Relaxed structures: Pt3Se4Te2

A uniaxial stress strained Pt3Se4Te2 along [11-20]. Positive strain is tensile. The atoms and the rest of the lattice relaxed, so that the only stress is the imposed one.

Pt3Se4Te2 (P3m1), relaxed in r2SCAN+D3(BJ):
{"group": "P3m1", "cell": {"a": 3.85, "c": 15.354}, "sites": [["Pt", "1a", 0, 0, 0.0054], ["Pt", "1a", 0, 0, 0.3244], ["Pt", "1a", 0, 0, 0.6647], ["Se", "1b", "1/3", "2/3", 0.0863], ["Se", "1c", "2/3", "1/3", 0.2406], ["Se", "1c", "2/3", "1/3", 0.581], ["Se", "1c", "2/3", "1/3", 0.9251], ["Te", "1b", "1/3", "2/3", 0.4158], ["Te", "1b", "1/3", "2/3", 0.7568]]}

Pt3Se4Te2 (P3m1), relaxed in HSE06+D3(BJ):
{"group": "P3m1", "cell": {"a": 3.822, "c": 14.408}, "sites": [["Pt", "1a", 0, 0, 0.0043], ["Pt", "1a", 0, 0, 0.3242], ["Pt", "1a", 0, 0, 0.6649], ["Se", "1b", "1/3", "2/3", 0.0892], ["Se", "1c", "2/3", "1/3", 0.237], ["Se", "1c", "2/3", "1/3", 0.5779], ["Se", "1c", "2/3", "1/3", 0.9207], ["Te", "1b", "1/3", "2/3", 0.4202], ["Te", "1b", "1/3", "2/3", 0.7616]]}

Pt3Se4Te2 (P3m1), -0.8% uniaxial strain along [11-20], relaxed in r2SCAN+D3(BJ):
{"group": "Cm", "cell": {"a": 6.684, "b": 3.819, "c": 15.442, "beta": 90.38}, "sites": [["Pt", "2a", 0.0002, 0, 0.9944], ["Pt", "2a", 0.4998, 0.5, 0.6758], ["Pt", "2a", 0.5, 0.5, 0.3355], ["Se", "2a", 0.1663, 0.5, 0.9136], ["Se", "2a", 0.3335, 0, 0.7594], ["Se", "2a", 0.3336, 0, 0.419], ["Se", "2a", 0.3339, 0, 0.0746], ["Te", "2a", 0.1663, 0.5, 0.5844], ["Te", "2a", 0.1664, 0.5, 0.2434]]}

Pt3Se4Te2 (P3m1), -0.8% uniaxial strain along [11-20], relaxed in rVV10:
{"group": "Cm", "cell": {"a": 6.838, "b": 3.907, "c": 15.62, "beta": 90.37}, "sites": [["Pt", "2a", 0.0002, 0, 0.9947], ["Pt", "2a", 0.4998, 0.5, 0.6759], ["Pt", "2a", 0.4999, 0.5, 0.3349], ["Se", "2a", 0.1663, 0.5, 0.9131], ["Se", "2a", 0.3336, 0, 0.7604], ["Se", "2a", 0.3336, 0, 0.4193], ["Se", "2a", 0.3341, 0, 0.0758], ["Te", "2a", 0.1662, 0.5, 0.2421], ["Te", "2a", 0.1663, 0.5, 0.5838]]}

Pt3Se4Te2 (P3m1), -0.8% uniaxial strain along [11-20], relaxed in HSE06+D3(BJ):
{"group": "Cm", "cell": {"a": 6.637, "b": 3.792, "c": 14.46, "beta": 90.35}, "sites": [["Pt", "2a", 0.0001, 0, 0.9957], ["Pt", "2a", 0.4999, 0.5, 0.6759], ["Pt", "2a", 0.5, 0.5, 0.335], ["Se", "2a", 0.1665, 0.5, 0.9108], ["Se", "2a", 0.3334, 0, 0.7631], ["Se", "2a", 0.3334, 0, 0.422], ["Se", "2a", 0.3336, 0, 0.0794], ["Te", "2a", 0.1665, 0.5, 0.5798], ["Te", "2a", 0.1666, 0.5, 0.2383]]}

Pt3Se4Te2 (P3m1), +0.8% uniaxial strain along [11-20], relaxed in r2SCAN+D3(BJ):
{"group": "Cm", "cell": {"a": 6.653, "b": 3.88, "c": 15.28, "beta": 90.36}, "sites": [["Pt", "2a", 0.0002, 0, 0.9949], ["Pt", "2a", 0.4999, 0.5, 0.6756], ["Pt", "2a", 0.4999, 0.5, 0.3351], ["Se", "2a", 0.1668, 0.5, 0.7594], ["Se", "2a", 0.1669, 0.5, 0.4188], ["Se", "2a", 0.1672, 0.5, 0.0752], ["Se", "2a", 0.333, 0, 0.9139], ["Te", "2a", 0.333, 0, 0.2429], ["Te", "2a", 0.3331, 0, 0.5841]]}

Pt3Se4Te2 (P3m1), +0.8% uniaxial strain along [11-20], relaxed in rVV10:
{"group": "Cm", "cell": {"a": 6.806, "b": 3.97, "c": 15.488, "beta": 90.34}, "sites": [["Pt", "2a", 0, 0, 0.3347], ["Pt", "2a", 0.0001, 0, 0.995], ["Pt", "2a", 0.4998, 0.5, 0.6758], ["Se", "2a", 0.1668, 0.5, 0.7603], ["Se", "2a", 0.167, 0.5, 0.4192], ["Se", "2a", 0.1672, 0.5, 0.076], ["Se", "2a", 0.3329, 0, 0.9133], ["Te", "2a", 0.333, 0, 0.5837], ["Te", "2a", 0.3332, 0, 0.242]]}

Pt3Se4Te2 (P3m1), +0.8% uniaxial strain along [11-20], relaxed in HSE06+D3(BJ):
{"group": "Cm", "cell": {"a": 6.604, "b": 3.853, "c": 14.353, "beta": 90.34}, "sites": [["Pt", "2a", 0.0002, 0, 0.9958], ["Pt", "2a", 0.4998, 0.5, 0.6759], ["Pt", "2a", 0.5, 0.5, 0.3349], ["Se", "2a", 0.1666, 0.5, 0.763], ["Se", "2a", 0.1668, 0.5, 0.4218], ["Se", "2a", 0.167, 0.5, 0.0794], ["Se", "2a", 0.3332, 0, 0.911], ["Te", "2a", 0.3331, 0, 0.5799], ["Te", "2a", 0.3333, 0, 0.2383]]}

Pt3Se4Te2 (P3m1), +1.6% uniaxial strain along [11-20], relaxed in r2SCAN+D3(BJ):
{"group": "Cm", "cell": {"a": 6.638, "b": 3.911, "c": 15.209, "beta": 90.7}, "sites": [["Pt", "2a", 0.0003, 0, 0.9951], ["Pt", "2a", 0.4996, 0.5, 0.6755], ["Pt", "2a", 0.4999, 0.5, 0.3349], ["Se", "2a", 0.1669, 0.5, 0.7594], ["Se", "2a", 0.1672, 0.5, 0.4188], ["Se", "2a", 0.1678, 0.5, 0.0754], ["Se", "2a", 0.3327, 0, 0.9141], ["Te", "2a", 0.3327, 0, 0.584], ["Te", "2a", 0.3329, 0, 0.2428]]}

Pt3Se4Te2 (P3m1), +1.6% uniaxial strain along [11-20], relaxed in rVV10:
{"group": "Cm", "cell": {"a": 6.791, "b": 4.002, "c": 15.427, "beta": 90.66}, "sites": [["Pt", "2a", 0.0002, 0, 0.9951], ["Pt", "2a", 0.4996, 0.5, 0.6757], ["Pt", "2a", 0.4999, 0.5, 0.3347], ["Se", "2a", 0.167, 0.5, 0.7603], ["Se", "2a", 0.1673, 0.5, 0.4191], ["Se", "2a", 0.1677, 0.5, 0.076], ["Se", "2a", 0.3325, 0, 0.9134], ["Te", "2a", 0.3328, 0, 0.5837], ["Te", "2a", 0.3329, 0, 0.242]]}

Pt3Se4Te2 (P3m1), +1.6% uniaxial strain along [11-20], relaxed in HSE06+D3(BJ):
{"group": "Cm", "cell": {"a": 6.587, "b": 3.883, "c": 14.306, "beta": 90.67}, "sites": [["Pt", "2a", 0.0002, 0, 0.9959], ["Pt", "2a", 0.4997, 0.5, 0.6758], ["Pt", "2a", 0.4999, 0.5, 0.3349], ["Se", "2a", 0.1667, 0.5, 0.7629], ["Se", "2a", 0.1669, 0.5, 0.4217], ["Se", "2a", 0.1674, 0.5, 0.0793], ["Se", "2a", 0.333, 0, 0.9111], ["Te", "2a", 0.333, 0, 0.58], ["Te", "2a", 0.3332, 0, 0.2383]]}

Pt3Se4Te2 (P3m1), +1.6% uniaxial strain along [11-20], other dimensions held, relaxed in r2SCAN+D3(BJ):
{"group": "Cm", "cell": {"a": 6.668, "b": 3.911, "c": 15.368, "beta": 90.0}, "sites": [["Pt", "2a", 0.0002, 0, 0.0052], ["Pt", "2a", 0.4996, 0.5, 0.3246], ["Pt", "2a", 0.4999, 0.5, 0.6648], ["Se", "2a", 0.1652, 0.5, 0.2416], ["Se", "2a", 0.1656, 0.5, 0.5818], ["Se", "2a", 0.166, 0.5, 0.9258], ["Se", "2a", 0.3342, 0, 0.0853], ["Te", "2a", 0.3345, 0, 0.415], ["Te", "2a", 0.3347, 0, 0.7558]]}

Pt3Se4Te2 (P3m1), +1.6% uniaxial strain along [11-20], other dimensions held, relaxed in rVV10:
{"group": "Cm", "cell": {"a": 6.822, "b": 4.002, "c": 15.55, "beta": 90.0}, "sites": [["Pt", "2a", 0.0003, 0, 0.005], ["Pt", "2a", 0.4995, 0.5, 0.3243], ["Pt", "2a", 0.4998, 0.5, 0.6653], ["Se", "2a", 0.1653, 0.5, 0.2404], ["Se", "2a", 0.1656, 0.5, 0.5815], ["Se", "2a", 0.1663, 0.5, 0.9248], ["Se", "2a", 0.3343, 0, 0.086], ["Te", "2a", 0.3344, 0, 0.4155], ["Te", "2a", 0.3345, 0, 0.7572]]}

Pt3Se4Te2 (P3m1), +1.6% uniaxial strain along [11-20], other dimensions held, relaxed in HSE06+D3(BJ):
{"group": "Cm", "cell": {"a": 6.62, "b": 3.883, "c": 14.408, "beta": 90.0}, "sites": [["Pt", "2a", 0.0003, 0, 0.004], ["Pt", "2a", 0.4995, 0.5, 0.3245], ["Pt", "2a", 0.4999, 0.5, 0.665], ["Se", "2a", 0.1652, 0.5, 0.238], ["Se", "2a", 0.1657, 0.5, 0.5788], ["Se", "2a", 0.1662, 0.5, 0.9211], ["Se", "2a", 0.3344, 0, 0.0881], ["Te", "2a", 0.3342, 0, 0.4196], ["Te", "2a", 0.3346, 0, 0.7609]]}
